Relaxed structures: Nb2S3Se

One point defect at a time was put into Nb2S3Se: S vacancy (site 1 of 3); Se vacancy; Nb vacancy (next to 3 S and 3 Se). The perfect cell has 24 atoms. Its lattice was held, and the atoms relaxed.

A neutral S vacancy (site 1 of 3) in Nb2S3Se (P3m1), 24-atom cell, relaxed in PBE+D3(BJ) (GPAW):
{"group": "P3m1", "cell": {"a": 6.658, "c": 12.048}, "sites": [["Nb", "1a", 0, 0, 0.7598], ["Nb", "1c", "2/3", "1/3", 0.2427], ["Nb", "3d", 0.0039, 0.5019, 0.7587], ["Nb", "3d", 0.1821, 0.3641, 0.2442], ["S", "1a", 0, 0, 0.1518], ["S", "1c", "2/3", "1/3", 0.8836], ["S", "3d", 0.0016, 0.5008, 0.1115], ["S", "3d", 0.1665, 0.333, 0.8855], ["S", "3d", 0.5023, 0.0046, 0.3762], ["Se", "1c", "2/3", "1/3", 0.6159], ["Se", "3d", 0.1661, 0.3322, 0.6143]]}

A neutral Se vacancy in Nb2S3Se (P3m1), 24-atom cell, relaxed in PBE+D3(BJ) (GPAW):
{"group": "P3m1", "cell": {"a": 6.658, "c": 12.048}, "sites": [["Nb", "1a", 0, 0, 0.7602], ["Nb", "1c", "2/3", "1/3", 0.2475], ["Nb", "3d", 0.0305, 0.5152, 0.7614], ["Nb", "3d", 0.1703, 0.3407, 0.2475], ["S", "1a", 0, 0, 0.1215], ["S", "1a", 0, 0, 0.374], ["S", "1c", "2/3", "1/3", 0.8545], ["S", "3d", 0.1666, 0.3333, 0.8915], ["S", "3d", 0.5008, 0.0016, 0.3772], ["S", "3d", 0.5009, 0.0018, 0.1181], ["Se", "3d", 0.1654, 0.3309, 0.6132]]}

A neutral Nb vacancy (next to 3 S and 3 Se) in Nb2S3Se (P3m1), 24-atom cell, relaxed in PBE+D3(BJ) (GPAW):
{"group": "P3m1", "cell": {"a": 6.658, "c": 12.048}, "sites": [["Nb", "1c", "2/3", "1/3", 0.2454], ["Nb", "3d", 0.012, 0.506, 0.7684], ["Nb", "3d", 0.1666, 0.3333, 0.2446], ["S", "1a", 0, 0, 0.1161], ["S", "1a", 0, 0, 0.3742], ["S", "1c", "2/3", "1/3", 0.89], ["S", "3d", 0.0004, 0.5002, 0.1161], ["S", "3d", 0.1613, 0.3225, 0.8822], ["S", "3d", 0.5003, 0.0007, 0.3736], ["Se", "1c", "2/3", "1/3", 0.6252], ["Se", "3d", 0.1816, 0.3631, 0.6114]]}
